Relaxed structures: Y3Au2Ge4

Films of Y3Au2Ge4 with (010) faces were cut to different thicknesses. Each has the bulk's composition, and bare surfaces. Indices refer to the conventional cell of the ordered crystal (C2/m). The in-plane lattice was held at the bulk's, and all atoms relaxed.

Y3Au2Ge4 (C2/m), relaxed in PBEsol (GPAW):
{"group": "C2/m", "cell": {"a": 10.668, "b": 4.361, "c": 8.273, "beta": 104.32}, "sites": [["Au", "4i", 0.1209, 0.5, 0.2892], ["Ge", "4i", 0.0489, 0, 0.3805], ["Ge", "4i", 0.2131, 0.5, 0.0422], ["Y", "2a", 0, 0, 0], ["Y", "4i", 0.1633, 0.5, 0.6716]]}

The (010) surface of Y3Au2Ge4 (C2/m), 4.4 Å film, relaxed in r2SCAN (VASP):
18
Lattice="8.3079 0.1289 0 -2.5113 10.5137 0 0 0 15.184" pbc="T T F"
Ge -0.504 2.254 6.24
Y -1.256 5.257 6.225
Ge 6.301 8.388 6.24
Au 1.413 0.317 6.524
Au 4.384 10.325 6.524
Ge 4.016 4.7 6.57
Ge 1.781 5.943 6.57
Y 5.224 2.21 7.517
Y 0.572 8.433 7.517
Y 1.828 3.176 7.667
Y 3.969 7.466 7.667
Ge 3.037 0.686 8.614
Ge 2.76 9.956 8.614
Au 5.64 5.069 8.66
Au 0.157 5.574 8.66
Ge 7.557 3.131 8.944
Ge -1.76 7.511 8.944
Y 0 0 8.959

The (010) surface of Y3Au2Ge4 (C2/m), 4.4 Å film, relaxed in PBEsol (GPAW):
18
Lattice="8.2734 0.0093 0 -2.6493 10.3339 0 0 0 15.184" pbc="T T F"
Y -1.325 5.167 6.221
Ge -0.497 2.228 6.26
Ge 6.121 8.115 6.26
Au 1.412 0.336 6.546
Ge 3.94 4.542 6.51
Ge 1.684 5.801 6.51
Au 4.212 10.007 6.546
Y 5.145 2.053 7.402
Y 0.479 8.29 7.402
Y 1.804 3.123 7.783
Y 3.82 7.22 7.783
Au 5.537 4.84 8.638
Au 0.087 5.503 8.638
Ge 3.009 0.634 8.674
Ge 2.615 9.709 8.674
Ge 7.446 2.948 8.924
Ge -1.822 7.395 8.924
Y 0 0 8.963

The (010) surface of Y3Au2Ge4 (C2/m), 6.6 Å film, relaxed in r2SCAN (VASP):
27
Lattice="8.3079 0.1289 0 -2.5113 10.5137 0 0 0 17.3681" pbc="T T F"
Ge -0.352 2.369 6.353
Ge 3.968 4.755 6.384
Ge 1.828 5.887 6.384
Ge 6.149 8.274 6.353
Au 1.821 1.134 6.558
Au 3.976 9.509 6.558
Y -1.256 5.257 6.688
Y 5.043 1.884 6.795
Y 0.754 8.758 6.795
Y 0 0 8.684
Ge 3.071 0.658 8.684
Ge 7.202 3.012 8.684
Y 1.875 3.554 8.684
Au 4.946 4.269 8.684
Au 0.851 6.374 8.684
Y 3.922 7.089 8.684
Ge -1.405 7.63 8.684
Ge 2.726 9.984 8.684
Y 5.043 1.884 10.574
Y 0.754 8.758 10.574
Y -1.256 5.257 10.681
Au 1.821 1.134 10.811
Au 3.976 9.509 10.811
Ge -0.352 2.369 11.015
Ge 3.968 4.755 10.984
Ge 1.828 5.887 10.984
Ge 6.149 8.274 11.015

The (010) surface of Y3Au2Ge4 (C2/m), 6.6 Å film, relaxed in PBEsol (GPAW):
27
Lattice="8.2734 0.0093 0 -2.6493 10.3339 0 0 0 17.3681" pbc="T T F"
Ge -0.454 2.097 6.344
Ge 6.078 8.247 6.344
Ge 3.974 4.813 6.35
Ge 1.65 5.531 6.35
Au 1.733 0.714 6.497
Au 3.891 9.63 6.497
Y 4.873 1.85 6.743
Y -1.325 5.167 6.737
Y 0.751 8.493 6.743
Y 0 0 8.684
Ge 3.064 0.64 8.684
Ge 7.081 2.841 8.684
Y 1.778 3.363 8.684
Au 4.783 4.123 8.684
Au 0.841 6.22 8.684
Y 3.846 6.98 8.684
Ge -1.457 7.502 8.684
Ge 2.561 9.703 8.684
Y 4.873 1.85 10.625
Y -1.325 5.167 10.631
Y 0.751 8.493 10.625
Au 1.733 0.714 10.871
Au 3.891 9.63 10.871
Ge -0.454 2.097 11.024
Ge 3.974 4.813 11.018
Ge 1.65 5.531 11.018
Ge 6.078 8.247 11.024

The (010) surface of Y3Au2Ge4 (C2/m), 8.7 Å film, relaxed in r2SCAN (VASP):
36
Lattice="8.3079 0.1289 0 -2.5113 10.5137 0 0 0 19.5521" pbc="T T F"
Ge 3.832 4.484 6.374
Ge 1.965 6.158 6.374
Au 2.243 2.321 6.522
Ge -0.283 2.366 6.454
Au 3.554 8.322 6.522
Ge 6.079 8.277 6.454
Y -1.256 5.257 6.73
Y 5.254 1.981 6.812
Y 0.542 8.661 6.812
Y 0 0 8.374
Ge 2.989 0.575 8.396
Ge 2.807 10.067 8.396
Ge 7.263 3.249 8.745
Ge -1.466 7.393 8.745
Au 4.921 4.219 8.812
Au 0.876 6.423 8.812
Y 1.924 3.676 8.948
Y 3.873 6.966 8.948
Y 5.128 1.709 10.604
Y 0.668 8.933 10.604
Au 2.131 1.167 10.74
Au 3.665 9.476 10.74
Ge -0.21 2.136 10.807
Ge 6.007 8.506 10.807
Ge 4.063 4.81 11.156
Y -1.256 5.257 11.178
Ge 1.734 5.832 11.156
Y 1.798 3.405 12.74
Y 3.999 7.238 12.74
Y 0 0 12.822
Au 4.81 3.065 13.03
Au 0.987 7.577 13.03
Ge 7.335 3.02 13.098
Ge -1.538 7.622 13.098
Ge 3.22 0.901 13.178
Ge 2.577 9.741 13.178

The (010) surface of Y3Au2Ge4 (C2/m), 8.7 Å film, relaxed in PBEsol (GPAW):
36
Lattice="8.2734 0.0093 0 -2.6493 10.3339 0 0 0 19.5521" pbc="T T F"
Ge -0.288 2.316 6.447
Ge 3.748 4.324 6.357
Ge 1.876 6.019 6.357
Ge 5.912 8.027 6.447
Au 2.223 2.133 6.558
Au 3.401 8.21 6.558
Y -1.325 5.167 6.709
Y 5.218 1.842 6.808
Y 0.406 8.502 6.808
Y 0 0 8.384
Ge 2.969 0.507 8.452
Ge 2.656 9.837 8.452
Ge 7.213 3.092 8.733
Ge -1.589 7.251 8.733
Au 4.867 4.083 8.771
Au 0.757 6.26 8.771
Y 1.872 3.547 8.951
Y 3.752 6.796 8.951
Y 5.077 1.629 10.601
Y 0.547 8.714 10.601
Au 2.081 1.093 10.781
Ge -0.265 2.084 10.819
Ge 5.889 8.259 10.819
Au 3.543 9.25 10.781
Ge 3.98 4.67 11.1
Ge 1.644 5.673 11.1
Y -1.325 5.167 11.168
Y 1.73 3.335 12.744
Y 3.894 7.008 12.744
Y 0 0 12.843
Au 4.725 3.043 12.994
Au 0.899 7.3 12.994
Ge 7.236 2.86 13.105
Ge -1.612 7.483 13.105
Ge 3.201 0.852 13.195
Ge 2.423 9.491 13.195
